Relaxed structures: Ti3Pt2NiSi3

One point defect at a time was put into Ti3Pt2NiSi3: Ni vacancy; Pt vacancy (site 2 of 2). The perfect cell has 36 atoms. Its lattice was held, and the atoms relaxed.

Ti3Pt2NiSi3 (P3m1), relaxed in HSE06:
{"group": "P3m1", "cell": {"a": 4.066, "c": 9.963}, "sites": [["Ni", "1b", "1/3", "2/3", 0.084], ["Pt", "1a", 0, 0, 0.7541], ["Pt", "1c", "2/3", "1/3", 0.4118], ["Si", "1a", 0, 0, 0.0083], ["Si", "1b", "1/3", "2/3", 0.3222], ["Si", "1c", "2/3", "1/3", 0.6673], ["Ti", "1a", 0, 0, 0.4999], ["Ti", "1b", "1/3", "2/3", 0.8455], ["Ti", "1c", "2/3", "1/3", 0.1571]]}

Ti3Pt2NiSi3 (P3m1), relaxed in r2SCAN+rVV10:
{"group": "P3m1", "cell": {"a": 4.068, "c": 9.976}, "sites": [["Ni", "1c", "2/3", "1/3", 0.9162], ["Pt", "1a", 0, 0, 0.5882], ["Pt", "1b", "1/3", "2/3", 0.2457], ["Si", "1a", 0, 0, 0.3328], ["Si", "1b", "1/3", "2/3", 0.9916], ["Si", "1c", "2/3", "1/3", 0.6782], ["Ti", "1a", 0, 0, 0.8431], ["Ti", "1b", "1/3", "2/3", 0.5], ["Ti", "1c", "2/3", "1/3", 0.1542]]}

A neutral Ni vacancy in Ti3Pt2NiSi3 (P3m1), 36-atom cell, relaxed in HSE06:
{"group": "P3m1", "cell": {"a": 8.133, "c": 9.963}, "sites": [["Ni", "3d", 0.0013, 0.5007, 0.916], ["Pt", "1b", "1/3", "2/3", 0.2472], ["Pt", "1c", "2/3", "1/3", 0.5858], ["Pt", "3d", 0.1667, 0.3334, 0.5907], ["Pt", "3d", 0.3295, 0.1648, 0.2447], ["Si", "1a", 0, 0, 0.6767], ["Si", "1b", "1/3", "2/3", 0.9874], ["Si", "1c", "2/3", "1/3", 0.3311], ["Si", "3d", 0.0006, 0.5003, 0.68], ["Si", "3d", 0.166, 0.3319, 0.3328], ["Si", "3d", 0.3454, 0.1727, 0.993], ["Ti", "1a", 0, 0, 0.1301], ["Ti", "1b", "1/3", "2/3", 0.5023], ["Ti", "1c", "2/3", "1/3", 0.8393], ["Ti", "3d", 0.0028, 0.5014, 0.1554], ["Ti", "3d", 0.1543, 0.3085, 0.8492], ["Ti", "3d", 0.3332, 0.1666, 0.4996]]}

A neutral Ni vacancy in Ti3Pt2NiSi3 (P3m1), 36-atom cell, relaxed in PBEsol:
{"group": "P3m1", "cell": {"a": 8.117, "c": 9.953}, "sites": [["Ni", "3d", 0.0014, 0.5007, 0.9162], ["Pt", "1b", "1/3", "2/3", 0.247], ["Pt", "1c", "2/3", "1/3", 0.5859], ["Pt", "3d", 0.1666, 0.3333, 0.5909], ["Pt", "3d", 0.3293, 0.1646, 0.2442], ["Si", "1a", 0, 0, 0.6781], ["Si", "1b", "1/3", "2/3", 0.9869], ["Si", "1c", "2/3", "1/3", 0.3311], ["Si", "3d", 0.0008, 0.5004, 0.6805], ["Si", "3d", 0.1659, 0.3318, 0.3331], ["Si", "3d", 0.3449, 0.1724, 0.9927], ["Ti", "1a", 0, 0, 0.1287], ["Ti", "1b", "1/3", "2/3", 0.502], ["Ti", "1c", "2/3", "1/3", 0.8396], ["Ti", "3d", 0.0028, 0.5014, 0.1549], ["Ti", "3d", 0.1542, 0.3083, 0.8498], ["Ti", "3d", 0.3331, 0.1666, 0.4992]]}

A neutral Ni vacancy in Ti3Pt2NiSi3 (P3m1), 36-atom cell, relaxed in r2SCAN:
{"group": "P3m1", "cell": {"a": 8.155, "c": 9.997}, "sites": [["Ni", "3d", 0.0012, 0.5006, 0.9162], ["Pt", "1b", "1/3", "2/3", 0.2471], ["Pt", "1c", "2/3", "1/3", 0.586], ["Pt", "3d", 0.1667, 0.3334, 0.5906], ["Pt", "3d", 0.3296, 0.1648, 0.2445], ["Si", "1a", 0, 0, 0.6768], ["Si", "1b", "1/3", "2/3", 0.9871], ["Si", "1c", "2/3", "1/3", 0.3313], ["Si", "3d", 0.0008, 0.5004, 0.6804], ["Si", "3d", 0.1659, 0.3318, 0.3327], ["Si", "3d", 0.3451, 0.1726, 0.9931], ["Ti", "1a", 0, 0, 0.1298], ["Ti", "1b", "1/3", "2/3", 0.502], ["Ti", "1c", "2/3", "1/3", 0.8396], ["Ti", "3d", 0.0028, 0.5014, 0.1551], ["Ti", "3d", 0.1543, 0.3086, 0.8493], ["Ti", "3d", 0.3333, 0.1666, 0.4994]]}

A neutral Ni vacancy in Ti3Pt2NiSi3 (P3m1), 36-atom cell, relaxed in r2SCAN+rVV10:
{"group": "P3m1", "cell": {"a": 8.137, "c": 9.976}, "sites": [["Ni", "3d", 0.0013, 0.5006, 0.9162], ["Pt", "1b", "1/3", "2/3", 0.2471], ["Pt", "1c", "2/3", "1/3", 0.5859], ["Pt", "3d", 0.1667, 0.3334, 0.5906], ["Pt", "3d", 0.3295, 0.1648, 0.2445], ["Si", "1a", 0, 0, 0.6771], ["Si", "1b", "1/3", "2/3", 0.9869], ["Si", "1c", "2/3", "1/3", 0.3313], ["Si", "3d", 0.0009, 0.5004, 0.6805], ["Si", "3d", 0.1659, 0.3317, 0.3328], ["Si", "3d", 0.3451, 0.1725, 0.993], ["Ti", "1a", 0, 0, 0.1294], ["Ti", "1b", "1/3", "2/3", 0.502], ["Ti", "1c", "2/3", "1/3", 0.8396], ["Ti", "3d", 0.0028, 0.5014, 0.155], ["Ti", "3d", 0.1542, 0.3083, 0.8495], ["Ti", "3d", 0.3333, 0.1666, 0.4994]]}

A neutral Pt vacancy (site 2 of 2) in Ti3Pt2NiSi3 (P3m1), 36-atom cell, relaxed in HSE06:
{"group": "P3m1", "cell": {"a": 8.133, "c": 9.963}, "sites": [["Ni", "1b", "1/3", "2/3", 0.9166], ["Ni", "3d", 0.3309, 0.1654, 0.9141], ["Pt", "1c", "2/3", "1/3", 0.2451], ["Pt", "3d", 0.0029, 0.5014, 0.5864], ["Pt", "3d", 0.1664, 0.3329, 0.2495], ["Si", "1a", 0, 0, 0.3304], ["Si", "1b", "1/3", "2/3", 0.6744], ["Si", "1c", "2/3", "1/3", 0.9901], ["Si", "3d", 0.003, 0.5015, 0.3358], ["Si", "3d", 0.1644, 0.3287, 0.9912], ["Si", "3d", 0.3365, 0.1683, 0.6768], ["Ti", "1a", 0, 0, 0.8115], ["Ti", "1b", "1/3", "2/3", 0.1571], ["Ti", "1c", "2/3", "1/3", 0.4964], ["Ti", "3d", 0.004, 0.502, 0.8436], ["Ti", "3d", 0.147, 0.294, 0.5113], ["Ti", "3d", 0.3342, 0.1671, 0.1546]]}

A neutral Pt vacancy (site 2 of 2) in Ti3Pt2NiSi3 (P3m1), 36-atom cell, relaxed in PBEsol:
{"group": "P3m1", "cell": {"a": 8.117, "c": 9.953}, "sites": [["Ni", "1b", "1/3", "2/3", 0.9168], ["Ni", "3d", 0.3307, 0.1653, 0.914], ["Pt", "1c", "2/3", "1/3", 0.2446], ["Pt", "3d", 0.0029, 0.5014, 0.5865], ["Pt", "3d", 0.1664, 0.3327, 0.2495], ["Si", "1a", 0, 0, 0.3318], ["Si", "1b", "1/3", "2/3", 0.6751], ["Si", "1c", "2/3", "1/3", 0.9895], ["Si", "3d", 0.0029, 0.5015, 0.336], ["Si", "3d", 0.1644, 0.3287, 0.9908], ["Si", "3d", 0.3352, 0.1676, 0.6765], ["Ti", "1a", 0, 0, 0.812], ["Ti", "1b", "1/3", "2/3", 0.1567], ["Ti", "1c", "2/3", "1/3", 0.4965], ["Ti", "3d", 0.0036, 0.5018, 0.8436], ["Ti", "3d", 0.1465, 0.293, 0.5117], ["Ti", "3d", 0.334, 0.167, 0.1541]]}

A neutral Pt vacancy (site 2 of 2) in Ti3Pt2NiSi3 (P3m1), 36-atom cell, relaxed in r2SCAN:
{"group": "P3m1", "cell": {"a": 8.155, "c": 9.997}, "sites": [["Ni", "1b", "1/3", "2/3", 0.9166], ["Ni", "3d", 0.3309, 0.1655, 0.9141], ["Pt", "1c", "2/3", "1/3", 0.2449], ["Pt", "3d", 0.0027, 0.5014, 0.5865], ["Pt", "3d", 0.1664, 0.3328, 0.2494], ["Si", "1a", 0, 0, 0.3312], ["Si", "1b", "1/3", "2/3", 0.6746], ["Si", "1c", "2/3", "1/3", 0.99], ["Si", "3d", 0.0031, 0.5016, 0.336], ["Si", "3d", 0.1644, 0.3288, 0.991], ["Si", "3d", 0.3358, 0.1679, 0.6768], ["Ti", "1a", 0, 0, 0.8119], ["Ti", "1b", "1/3", "2/3", 0.1568], ["Ti", "1c", "2/3", "1/3", 0.4964], ["Ti", "3d", 0.0037, 0.5018, 0.8436], ["Ti", "3d", 0.1469, 0.2938, 0.5115], ["Ti", "3d", 0.3341, 0.167, 0.1543]]}

A neutral Pt vacancy (site 2 of 2) in Ti3Pt2NiSi3 (P3m1), 36-atom cell, relaxed in r2SCAN+rVV10:
{"group": "P3m1", "cell": {"a": 8.137, "c": 9.976}, "sites": [["Ni", "1b", "1/3", "2/3", 0.9166], ["Ni", "3d", 0.3309, 0.1654, 0.9141], ["Pt", "1c", "2/3", "1/3", 0.2449], ["Pt", "3d", 0.0028, 0.5014, 0.5865], ["Pt", "3d", 0.1664, 0.3328, 0.2494], ["Si", "1a", 0, 0, 0.3313], ["Si", "1b", "1/3", "2/3", 0.6746], ["Si", "1c", "2/3", "1/3", 0.9899], ["Si", "3d", 0.0032, 0.5016, 0.336], ["Si", "3d", 0.1643, 0.3287, 0.9909], ["Si", "3d", 0.3357, 0.1679, 0.6768], ["Ti", "1a", 0, 0, 0.8118], ["Ti", "1b", "1/3", "2/3", 0.1566], ["Ti", "1c", "2/3", "1/3", 0.4964], ["Ti", "3d", 0.0037, 0.5019, 0.8436], ["Ti", "3d", 0.1467, 0.2934, 0.5116], ["Ti", "3d", 0.3341, 0.1671, 0.1542]]}
